Relaxed structures: C16H22Br6F2N2Sn

In C16H22Br6F2N2Sn, every Sn atom was replaced by Si or Pb. Each began in the structure of C16H22Br6F2N2Sn, and the atoms and the lattice relaxed within its symmetry.

C16H22Br6F2N2Sn (P-1), relaxed in HSE06+D3 (VASP):
{"group": "P-1", "cell": {"a": 7.308, "b": 8.176, "c": 11.107, "alpha": 91.48, "beta": 94.84, "gamma": 110.57}, "sites": [["Br", "2i", 0.113, 0.2731, 0.3657], ["Br", "2i", 0.2397, 0.869, 0.4093], ["Br", "2i", 0.2716, 0.1664, 0.6723], ["C", "2i", 0.0781, 0.7675, 0.02], ["C", "2i", 0.1216, 0.6648, 0.1064], ["C", "2i", 0.1968, 0.8347, 0.9298], ["C", "2i", 0.2911, 0.6268, 0.1004], ["C", "2i", 0.3466, 0.6104, 0.6747], ["C", "2i", 0.3655, 0.7935, 0.9236], ["C", "2i", 0.4121, 0.6897, 0.0093], ["C", "2i", 0.4978, 0.8648, 0.8267], ["F", "2i", 0.0879, 0.1959, 0.9763], ["H", "2i", 0.026, 0.6177, 0.1768], ["H", "2i", 0.1575, 0.9185, 0.8666], ["H", "2i", 0.2608, 0.5747, 0.5869], ["H", "2i", 0.2611, 0.5387, 0.7442], ["H", "2i", 0.2731, 0.8303, 0.6902], ["H", "2i", 0.3284, 0.5472, 0.1678], ["H", "2i", 0.3717, 0.1708, 0.1634], ["H", "2i", 0.4545, 0.339, 0.9938], ["H", "2i", 0.4551, 0.9929, 0.1719], ["H", "2i", 0.4813, 0.5828, 0.6724], ["H", "2i", 0.4887, 0.8712, 0.6417], ["N", "2i", 0.3981, 0.7999, 0.7026], ["Sn", "1b", 0, 0, 0.5]]}

C16H22Br6F2N2Sn (P-1), relaxed in rVV10 (VASP):
{"group": "P-1", "cell": {"a": 7.214, "b": 8.081, "c": 11.005, "alpha": 91.9, "beta": 95.29, "gamma": 110.9}, "sites": [["Br", "2i", 0.1214, 0.2838, 0.3614], ["Br", "2i", 0.2413, 0.8575, 0.4062], ["Br", "2i", 0.2863, 0.1713, 0.6799], ["C", "2i", 0.0732, 0.7676, 0.0225], ["C", "2i", 0.1141, 0.6606, 0.1093], ["C", "2i", 0.1952, 0.8367, 0.932], ["C", "2i", 0.2861, 0.6201, 0.1037], ["C", "2i", 0.3414, 0.6019, 0.6719], ["C", "2i", 0.3663, 0.7928, 0.9261], ["C", "2i", 0.4112, 0.6849, 0.0124], ["C", "2i", 0.4983, 0.1352, 0.1714], ["F", "2i", 0.0981, 0.1932, 0.9743], ["H", "2i", 0.0154, 0.6123, 0.1796], ["H", "2i", 0.1572, 0.9233, 0.8684], ["H", "2i", 0.2526, 0.5299, 0.7417], ["H", "2i", 0.2548, 0.5654, 0.5818], ["H", "2i", 0.2675, 0.827, 0.6897], ["H", "2i", 0.3214, 0.537, 0.1712], ["H", "2i", 0.3663, 0.173, 0.162], ["H", "2i", 0.4488, 0.99, 0.1703], ["H", "2i", 0.4536, 0.3452, 0.9904], ["H", "2i", 0.4789, 0.5741, 0.6714], ["H", "2i", 0.4871, 0.8698, 0.6389], ["N", "2i", 0.396, 0.7969, 0.7012], ["Sn", "1b", 0, 0, 0.5]]}

C16H22Br6F2N2Sn (P-1), relaxed in r2SCAN+D3(BJ) (our DFT code):
{"group": "P-1", "cell": {"a": 7.265, "b": 8.09, "c": 10.998, "alpha": 91.79, "beta": 95.19, "gamma": 110.55}, "sites": [["Br", "2i", 0.116, 0.2752, 0.3636], ["Br", "2i", 0.2397, 0.8639, 0.4089], ["Br", "2i", 0.2768, 0.1691, 0.6755], ["C", "2i", 0.0776, 0.769, 0.0204], ["C", "2i", 0.1198, 0.6635, 0.107], ["C", "2i", 0.1982, 0.8379, 0.9304], ["C", "2i", 0.2905, 0.6245, 0.1017], ["C", "2i", 0.3436, 0.6074, 0.6742], ["C", "2i", 0.3679, 0.7955, 0.9249], ["C", "2i", 0.4137, 0.6891, 0.0109], ["C", "2i", 0.4994, 0.1325, 0.1725], ["F", "2i", 0.0889, 0.1936, 0.9765], ["H", "2i", 0.0227, 0.6154, 0.177], ["H", "2i", 0.1596, 0.923, 0.8668], ["H", "2i", 0.2569, 0.5701, 0.5852], ["H", "2i", 0.2578, 0.5374, 0.7446], ["H", "2i", 0.2704, 0.8309, 0.6902], ["H", "2i", 0.3268, 0.5431, 0.1692], ["H", "2i", 0.3688, 0.1697, 0.1635], ["H", "2i", 0.4522, 0.9888, 0.1713], ["H", "2i", 0.4524, 0.3403, 0.9919], ["H", "2i", 0.479, 0.5795, 0.6731], ["H", "2i", 0.4857, 0.8711, 0.6393], ["N", "2i", 0.3965, 0.8002, 0.7017], ["Sn", "1b", 0, 0, 0.5]]}

C16H22Br6F2N2Sn (P-1), relaxed in LDA (our DFT code):
{"group": "P-1", "cell": {"a": 7.07, "b": 7.877, "c": 10.782, "alpha": 91.56, "beta": 95.68, "gamma": 111.0}, "sites": [["Br", "2i", 0.1138, 0.2818, 0.3619], ["Br", "2i", 0.2422, 0.8615, 0.4071], ["Br", "2i", 0.2861, 0.1726, 0.6774], ["C", "2i", 0.0715, 0.7683, 0.0218], ["C", "2i", 0.115, 0.6608, 0.1106], ["C", "2i", 0.1956, 0.8385, 0.9306], ["C", "2i", 0.29, 0.6214, 0.1064], ["C", "2i", 0.346, 0.6082, 0.6714], ["C", "2i", 0.3697, 0.7958, 0.9261], ["C", "2i", 0.4165, 0.6875, 0.0144], ["C", "2i", 0.4956, 0.1302, 0.1725], ["F", "2i", 0.0981, 0.1933, 0.976], ["H", "2i", 0.0139, 0.611, 0.1828], ["H", "2i", 0.1566, 0.9274, 0.8644], ["H", "2i", 0.2527, 0.5671, 0.5801], ["H", "2i", 0.2604, 0.5309, 0.7441], ["H", "2i", 0.2616, 0.8311, 0.6904], ["H", "2i", 0.3272, 0.537, 0.1768], ["H", "2i", 0.3599, 0.1689, 0.1632], ["H", "2i", 0.4433, 0.9798, 0.1695], ["H", "2i", 0.444, 0.3422, 0.9878], ["H", "2i", 0.4869, 0.8818, 0.6365], ["H", "2i", 0.4883, 0.5821, 0.6682], ["N", "2i", 0.3963, 0.8029, 0.701], ["Sn", "1b", 0, 0, 0.5]]}

C16H22Br6F2N2Sn (P-1), relaxed in BEEF-vdW (VASP):
{"group": "P-1", "cell": {"a": 7.509, "b": 8.389, "c": 11.4, "alpha": 91.75, "beta": 93.85, "gamma": 109.91}, "sites": [["Br", "2i", 0.1137, 0.2722, 0.3667], ["Br", "2i", 0.2419, 0.8701, 0.4094], ["Br", "2i", 0.2635, 0.1644, 0.6716], ["C", "2i", 0.0812, 0.7678, 0.0197], ["C", "2i", 0.1262, 0.6685, 0.1039], ["C", "2i", 0.1944, 0.8333, 0.9293], ["C", "2i", 0.2926, 0.6315, 0.0951], ["C", "2i", 0.3475, 0.6122, 0.6752], ["C", "2i", 0.3602, 0.7933, 0.9206], ["C", "2i", 0.4084, 0.6923, 0.0038], ["C", "2i", 0.4891, 0.8641, 0.8247], ["F", "2i", 0.0841, 0.1967, 0.9741], ["H", "2i", 0.0354, 0.6238, 0.1743], ["H", "2i", 0.1534, 0.9134, 0.8683], ["H", "2i", 0.2533, 0.5434, 0.739], ["H", "2i", 0.2745, 0.8288, 0.6889], ["H", "2i", 0.2771, 0.5806, 0.5868], ["H", "2i", 0.3315, 0.5554, 0.1604], ["H", "2i", 0.3822, 0.1686, 0.1665], ["H", "2i", 0.4614, 0.3354, 0.0012], ["H", "2i", 0.4704, 0.9983, 0.1756], ["H", "2i", 0.4786, 0.584, 0.6805], ["H", "2i", 0.486, 0.8667, 0.643], ["N", "2i", 0.3956, 0.7987, 0.7021], ["Sn", "1b", 0, 0, 0.5]]}

C16H22Br6F2N2Sn (P-1), relaxed in r2SCAN+rVV10 (our DFT code):
{"group": "P-1", "cell": {"a": 7.243, "b": 8.049, "c": 10.958, "alpha": 92.05, "beta": 95.13, "gamma": 110.27}, "sites": [["Br", "2i", 0.1159, 0.2746, 0.3627], ["Br", "2i", 0.2395, 0.8613, 0.4087], ["Br", "2i", 0.2771, 0.1702, 0.676], ["C", "2i", 0.078, 0.7693, 0.0204], ["C", "2i", 0.1202, 0.6623, 0.1065], ["C", "2i", 0.1993, 0.8395, 0.9307], ["C", "2i", 0.292, 0.6236, 0.1011], ["C", "2i", 0.344, 0.6078, 0.6739], ["C", "2i", 0.37, 0.7972, 0.9251], ["C", "2i", 0.416, 0.6896, 0.0106], ["C", "2i", 0.4973, 0.1303, 0.1726], ["F", "2i", 0.0895, 0.1935, 0.9764], ["H", "2i", 0.0221, 0.6129, 0.1762], ["H", "2i", 0.1604, 0.9255, 0.8674], ["H", "2i", 0.2564, 0.5699, 0.5847], ["H", "2i", 0.2584, 0.5388, 0.745], ["H", "2i", 0.2721, 0.8337, 0.6898], ["H", "2i", 0.3284, 0.5411, 0.1684], ["H", "2i", 0.3658, 0.1675, 0.1639], ["H", "2i", 0.4492, 0.3397, 0.9923], ["H", "2i", 0.451, 0.9859, 0.1711], ["H", "2i", 0.4793, 0.5784, 0.6725], ["H", "2i", 0.4874, 0.8717, 0.6384], ["N", "2i", 0.398, 0.8017, 0.7012], ["Sn", "1b", 0, 0, 0.5]]}

C16H22Br6F2N2Si (P-1), relaxed in rVV10 (VASP):
{"group": "P-1", "cell": {"a": 7.136, "b": 8.026, "c": 10.799, "alpha": 90.5, "beta": 96.12, "gamma": 111.22}, "sites": [["Br", "2i", 0.1115, 0.2639, 0.367], ["Br", "2i", 0.2186, 0.8696, 0.4089], ["Br", "2i", 0.276, 0.1591, 0.6624], ["C", "2i", 0.0743, 0.7655, 0.0259], ["C", "2i", 0.1157, 0.6576, 0.1165], ["C", "2i", 0.1969, 0.8348, 0.933], ["C", "2i", 0.2897, 0.6171, 0.1127], ["C", "2i", 0.3456, 0.5965, 0.6727], ["C", "2i", 0.3698, 0.7904, 0.9288], ["C", "2i", 0.4159, 0.6824, 0.0194], ["C", "2i", 0.4934, 0.1374, 0.1709], ["F", "2i", 0.0979, 0.1937, 0.9718], ["H", "2i", 0.0166, 0.6094, 0.1885], ["H", "2i", 0.1584, 0.9219, 0.8664], ["H", "2i", 0.2495, 0.5575, 0.5834], ["H", "2i", 0.2644, 0.5234, 0.7475], ["H", "2i", 0.2696, 0.8223, 0.6853], ["H", "2i", 0.3259, 0.5338, 0.1833], ["H", "2i", 0.3588, 0.1738, 0.1588], ["H", "2i", 0.4443, 0.9913, 0.1727], ["H", "2i", 0.4471, 0.3473, 0.9818], ["H", "2i", 0.485, 0.5709, 0.6677], ["H", "2i", 0.4933, 0.8662, 0.636], ["N", "2i", 0.4, 0.7927, 0.6996], ["Si", "1b", 0, 0, 0.5]]}

C16H22Br6F2N2Si (P-1), relaxed in r2SCAN+D3(BJ) (our DFT code):
{"group": "P-1", "cell": {"a": 7.179, "b": 8.027, "c": 10.804, "alpha": 90.97, "beta": 95.47, "gamma": 110.73}, "sites": [["Br", "2i", 0.1065, 0.2536, 0.3678], ["Br", "2i", 0.216, 0.8708, 0.4108], ["Br", "2i", 0.2672, 0.1594, 0.6579], ["C", "2i", 0.081, 0.7671, 0.0239], ["C", "2i", 0.1244, 0.6593, 0.112], ["C", "2i", 0.2015, 0.8376, 0.9315], ["C", "2i", 0.2973, 0.6209, 0.1061], ["C", "2i", 0.3472, 0.6052, 0.6719], ["C", "2i", 0.3732, 0.7953, 0.9252], ["C", "2i", 0.4209, 0.6877, 0.0131], ["C", "2i", 0.4936, 0.1312, 0.1747], ["F", "2i", 0.0869, 0.1948, 0.9716], ["H", "2i", 0.0269, 0.6097, 0.1837], ["H", "2i", 0.1618, 0.9239, 0.8665], ["H", "2i", 0.2533, 0.5664, 0.5836], ["H", "2i", 0.2663, 0.5348, 0.7464], ["H", "2i", 0.2744, 0.8313, 0.6843], ["H", "2i", 0.335, 0.538, 0.1747], ["H", "2i", 0.3597, 0.166, 0.1646], ["H", "2i", 0.4433, 0.3411, 0.9901], ["H", "2i", 0.4482, 0.9865, 0.1753], ["H", "2i", 0.4838, 0.5776, 0.6669], ["H", "2i", 0.4933, 0.8704, 0.6341], ["N", "2i", 0.4015, 0.7997, 0.6977], ["Si", "1b", 0, 0, 0.5]]}

C16H22Br6F2N2Si (P-1), relaxed in LDA (our DFT code):
{"group": "P-1", "cell": {"a": 6.995, "b": 7.822, "c": 10.594, "alpha": 90.11, "beta": 96.59, "gamma": 111.3}, "sites": [["Br", "2i", 0.1061, 0.2629, 0.3688], ["Br", "2i", 0.2216, 0.8742, 0.4108], ["Br", "2i", 0.273, 0.1601, 0.662], ["C", "2i", 0.0711, 0.7664, 0.0248], ["C", "2i", 0.1149, 0.6587, 0.1181], ["C", "2i", 0.1959, 0.8359, 0.9314], ["C", "2i", 0.2917, 0.6188, 0.1163], ["C", "2i", 0.349, 0.6026, 0.6731], ["C", "2i", 0.3718, 0.7926, 0.9293], ["C", "2i", 0.4193, 0.6845, 0.0223], ["C", "2i", 0.4916, 0.1334, 0.1711], ["F", "2i", 0.0995, 0.1935, 0.9747], ["H", "2i", 0.0138, 0.6101, 0.1922], ["H", "2i", 0.1564, 0.9248, 0.8615], ["H", "2i", 0.2473, 0.5594, 0.5823], ["H", "2i", 0.2639, 0.8273, 0.6862], ["H", "2i", 0.2702, 0.5245, 0.7503], ["H", "2i", 0.3297, 0.5343, 0.1901], ["H", "2i", 0.3535, 0.1712, 0.1585], ["H", "2i", 0.4389, 0.9819, 0.1707], ["H", "2i", 0.4395, 0.3453, 0.9778], ["H", "2i", 0.4927, 0.5781, 0.666], ["H", "2i", 0.4937, 0.8779, 0.6345], ["N", "2i", 0.4001, 0.7986, 0.7002], ["Si", "1b", 0, 0, 0.5]]}

C16H22Br6F2N2Si (P-1), relaxed in BEEF-vdW (VASP):
{"group": "P-1", "cell": {"a": 7.396, "b": 8.339, "c": 11.209, "alpha": 90.86, "beta": 94.38, "gamma": 110.36}, "sites": [["Br", "2i", 0.104, 0.2506, 0.3721], ["Br", "2i", 0.2188, 0.8796, 0.4122], ["Br", "2i", 0.2551, 0.154, 0.654], ["C", "2i", 0.0823, 0.767, 0.0229], ["C", "2i", 0.1291, 0.6669, 0.1092], ["C", "2i", 0.1953, 0.8326, 0.9297], ["C", "2i", 0.2974, 0.6297, 0.1001], ["C", "2i", 0.3483, 0.6086, 0.6729], ["C", "2i", 0.363, 0.7922, 0.9206], ["C", "2i", 0.4133, 0.6909, 0.0062], ["C", "2i", 0.4929, 0.8638, 0.8223], ["F", "2i", 0.0845, 0.1966, 0.97], ["H", "2i", 0.0384, 0.6224, 0.1818], ["H", "2i", 0.153, 0.9132, 0.867], ["H", "2i", 0.2557, 0.5388, 0.7395], ["H", "2i", 0.2728, 0.5755, 0.5839], ["H", "2i", 0.2741, 0.8261, 0.6829], ["H", "2i", 0.338, 0.5532, 0.167], ["H", "2i", 0.3752, 0.1668, 0.1676], ["H", "2i", 0.4548, 0.3366, 0.999], ["H", "2i", 0.4672, 0.9977, 0.1798], ["H", "2i", 0.4821, 0.5816, 0.6767], ["H", "2i", 0.4901, 0.8649, 0.6378], ["N", "2i", 0.3975, 0.7965, 0.6981], ["Si", "1b", 0, 0, 0.5]]}

C16H22Br6F2N2Si (P-1), relaxed in r2SCAN+rVV10 (our DFT code):
{"group": "P-1", "cell": {"a": 7.16, "b": 8.001, "c": 10.766, "alpha": 91.05, "beta": 95.57, "gamma": 110.76}, "sites": [["Br", "2i", 0.1071, 0.2542, 0.3673], ["Br", "2i", 0.2157, 0.8696, 0.4105], ["Br", "2i", 0.2687, 0.1599, 0.6586], ["C", "2i", 0.0803, 0.7672, 0.0243], ["C", "2i", 0.1233, 0.6585, 0.1123], ["C", "2i", 0.2015, 0.8383, 0.9318], ["C", "2i", 0.2965, 0.6197, 0.1066], ["C", "2i", 0.3465, 0.6042, 0.6717], ["C", "2i", 0.3736, 0.7956, 0.9257], ["C", "2i", 0.421, 0.6871, 0.0136], ["C", "2i", 0.4929, 0.1307, 0.1744], ["F", "2i", 0.0879, 0.1942, 0.9713], ["H", "2i", 0.0251, 0.6083, 0.184], ["H", "2i", 0.1619, 0.9254, 0.8668], ["H", "2i", 0.2518, 0.5648, 0.583], ["H", "2i", 0.2657, 0.5338, 0.7467], ["H", "2i", 0.2736, 0.8311, 0.6841], ["H", "2i", 0.3339, 0.5358, 0.1752], ["H", "2i", 0.3584, 0.1656, 0.1642], ["H", "2i", 0.4428, 0.3419, 0.9895], ["H", "2i", 0.4474, 0.9853, 0.1749], ["H", "2i", 0.4835, 0.5763, 0.6666], ["H", "2i", 0.493, 0.8702, 0.6335], ["N", "2i", 0.4014, 0.7995, 0.6975], ["Si", "1b", 0, 0, 0.5]]}

C16H22Br6F2N2Pb (P-1), relaxed in rVV10 (VASP):
{"group": "P-1", "cell": {"a": 7.179, "b": 8.147, "c": 11.098, "alpha": 92.49, "beta": 95.12, "gamma": 110.91}, "sites": [["Br", "2i", 0.1232, 0.2922, 0.3563], ["Br", "2i", 0.2517, 0.8528, 0.4032], ["Br", "2i", 0.3024, 0.1775, 0.6869], ["C", "2i", 0.0747, 0.7692, 0.0228], ["C", "2i", 0.1146, 0.661, 0.1068], ["C", "2i", 0.1967, 0.8377, 0.933], ["C", "2i", 0.2856, 0.6186, 0.099], ["C", "2i", 0.3385, 0.6005, 0.6713], ["C", "2i", 0.3669, 0.792, 0.925], ["C", "2i", 0.4108, 0.6829, 0.0085], ["C", "2i", 0.4987, 0.1377, 0.1724], ["F", "2i", 0.0959, 0.1902, 0.972], ["H", "2i", 0.0155, 0.6126, 0.1762], ["H", "2i", 0.1596, 0.925, 0.8716], ["H", "2i", 0.2499, 0.5288, 0.7403], ["H", "2i", 0.2507, 0.5637, 0.5819], ["H", "2i", 0.2615, 0.8216, 0.6923], ["H", "2i", 0.3196, 0.534, 0.164], ["H", "2i", 0.3665, 0.1759, 0.1646], ["H", "2i", 0.4483, 0.9936, 0.1707], ["H", "2i", 0.4546, 0.3485, 0.996], ["H", "2i", 0.477, 0.5738, 0.67], ["H", "2i", 0.481, 0.8666, 0.6393], ["N", "2i", 0.3921, 0.7939, 0.7016], ["Pb", "1b", 0, 0, 0.5]]}

C16H22Br6F2N2Pb (P-1), relaxed in r2SCAN+D3(BJ) (our DFT code):
{"group": "P-1", "cell": {"a": 7.282, "b": 8.108, "c": 11.062, "alpha": 92.38, "beta": 94.84, "gamma": 110.0}, "sites": [["Br", "2i", 0.1152, 0.2819, 0.3586], ["Br", "2i", 0.2481, 0.8578, 0.4065], ["Br", "2i", 0.2842, 0.175, 0.6813], ["C", "2i", 0.0793, 0.7696, 0.0193], ["C", "2i", 0.1216, 0.6635, 0.104], ["C", "2i", 0.1999, 0.8395, 0.9307], ["C", "2i", 0.2925, 0.6251, 0.0981], ["C", "2i", 0.3468, 0.6111, 0.6742], ["C", "2i", 0.3698, 0.7976, 0.9244], ["C", "2i", 0.4157, 0.6907, 0.0085], ["C", "2i", 0.4985, 0.1303, 0.1723], ["F", "2i", 0.0875, 0.1937, 0.9771], ["H", "2i", 0.0239, 0.614, 0.1728], ["H", "2i", 0.1612, 0.9249, 0.8685], ["H", "2i", 0.2598, 0.5418, 0.7434], ["H", "2i", 0.2627, 0.5746, 0.5854], ["H", "2i", 0.2721, 0.8336, 0.6923], ["H", "2i", 0.3287, 0.5431, 0.1641], ["H", "2i", 0.368, 0.1674, 0.1644], ["H", "2i", 0.4504, 0.3386, 0.9948], ["H", "2i", 0.453, 0.9873, 0.17], ["H", "2i", 0.4819, 0.5827, 0.6739], ["H", "2i", 0.486, 0.8735, 0.6407], ["N", "2i", 0.3981, 0.803, 0.7027], ["Pb", "1b", 0, 0, 0.5]]}

C16H22Br6F2N2Pb (P-1), relaxed in LDA (our DFT code):
{"group": "P-1", "cell": {"a": 7.076, "b": 7.931, "c": 10.846, "alpha": 91.2, "beta": 96.01, "gamma": 111.71}, "sites": [["Br", "2i", 0.114, 0.293, 0.3564], ["Br", "2i", 0.249, 0.8594, 0.4048], ["Br", "2i", 0.3036, 0.1777, 0.6816], ["C", "2i", 0.0729, 0.7672, 0.0251], ["C", "2i", 0.1156, 0.6574, 0.1117], ["C", "2i", 0.196, 0.8385, 0.934], ["C", "2i", 0.2888, 0.6173, 0.1055], ["C", "2i", 0.3472, 0.6074, 0.6738], ["C", "2i", 0.3683, 0.7951, 0.9274], ["C", "2i", 0.4145, 0.685, 0.0137], ["C", "2i", 0.4991, 0.1306, 0.1717], ["F", "2i", 0.0951, 0.1937, 0.9706], ["H", "2i", 0.0152, 0.6057, 0.1837], ["H", "2i", 0.1576, 0.9287, 0.8692], ["H", "2i", 0.2489, 0.5626, 0.5845], ["H", "2i", 0.2494, 0.8185, 0.6945], ["H", "2i", 0.2692, 0.5272, 0.7478], ["H", "2i", 0.3246, 0.5303, 0.1739], ["H", "2i", 0.3621, 0.1665, 0.1626], ["H", "2i", 0.447, 0.3451, 0.9899], ["H", "2i", 0.4478, 0.9808, 0.17], ["H", "2i", 0.4747, 0.8815, 0.638], ["H", "2i", 0.4931, 0.5897, 0.6676], ["N", "2i", 0.3894, 0.7997, 0.7033], ["Pb", "1b", 0, 0, 0.5]]}

C16H22Br6F2N2Pb (P-1), relaxed in BEEF-vdW (VASP):
{"group": "P-1", "cell": {"a": 7.517, "b": 8.456, "c": 11.5, "alpha": 92.12, "beta": 93.72, "gamma": 109.93}, "sites": [["Br", "2i", 0.114, 0.2801, 0.3615], ["Br", "2i", 0.2509, 0.8656, 0.4066], ["Br", "2i", 0.2756, 0.1716, 0.6771], ["C", "2i", 0.0813, 0.7693, 0.0196], ["C", "2i", 0.1254, 0.6688, 0.1013], ["C", "2i", 0.1945, 0.8352, 0.9303], ["C", "2i", 0.2906, 0.631, 0.0911], ["C", "2i", 0.3482, 0.6138, 0.676], ["C", "2i", 0.359, 0.7943, 0.9201], ["C", "2i", 0.4063, 0.6921, 0.0008], ["C", "2i", 0.4868, 0.8647, 0.8248], ["F", "2i", 0.0831, 0.1946, 0.9729], ["H", "2i", 0.0345, 0.6236, 0.1708], ["H", "2i", 0.1545, 0.9164, 0.8712], ["H", "2i", 0.2563, 0.5441, 0.7396], ["H", "2i", 0.2685, 0.8246, 0.692], ["H", "2i", 0.2765, 0.5811, 0.5887], ["H", "2i", 0.3286, 0.5537, 0.1544], ["H", "2i", 0.3841, 0.167, 0.1672], ["H", "2i", 0.4645, 0.3364, 0.0054], ["H", "2i", 0.4737, 0.9989, 0.1753], ["H", "2i", 0.4794, 0.8674, 0.6444], ["H", "2i", 0.481, 0.589, 0.68], ["N", "2i", 0.392, 0.7984, 0.7035], ["Pb", "1b", 0, 0, 0.5]]}

C16H22Br6F2N2Pb (P-1), relaxed in r2SCAN+rVV10 (our DFT code):
{"group": "P-1", "cell": {"a": 7.255, "b": 8.082, "c": 11.023, "alpha": 92.51, "beta": 95.0, "gamma": 110.06}, "sites": [["Br", "2i", 0.1162, 0.2825, 0.3585], ["Br", "2i", 0.2478, 0.8565, 0.4062], ["Br", "2i", 0.2862, 0.1753, 0.6823], ["C", "2i", 0.0792, 0.7698, 0.0197], ["C", "2i", 0.1211, 0.6624, 0.104], ["C", "2i", 0.2003, 0.8403, 0.931], ["C", "2i", 0.2924, 0.6235, 0.098], ["C", "2i", 0.3453, 0.6094, 0.6739], ["C", "2i", 0.3705, 0.7978, 0.9246], ["C", "2i", 0.4163, 0.6898, 0.0084], ["C", "2i", 0.4975, 0.1299, 0.1723], ["F", "2i", 0.088, 0.1929, 0.9767], ["H", "2i", 0.0228, 0.6124, 0.1728], ["H", "2i", 0.1617, 0.9265, 0.869], ["H", "2i", 0.258, 0.5406, 0.7435], ["H", "2i", 0.2602, 0.5719, 0.5845], ["H", "2i", 0.2711, 0.8332, 0.6917], ["H", "2i", 0.3284, 0.5404, 0.1638], ["H", "2i", 0.3662, 0.167, 0.1644], ["H", "2i", 0.4494, 0.3399, 0.9951], ["H", "2i", 0.452, 0.9862, 0.1701], ["H", "2i", 0.4808, 0.5804, 0.6739], ["H", "2i", 0.4857, 0.8724, 0.6396], ["N", "2i", 0.3977, 0.8023, 0.7021], ["Pb", "1b", 0, 0, 0.5]]}
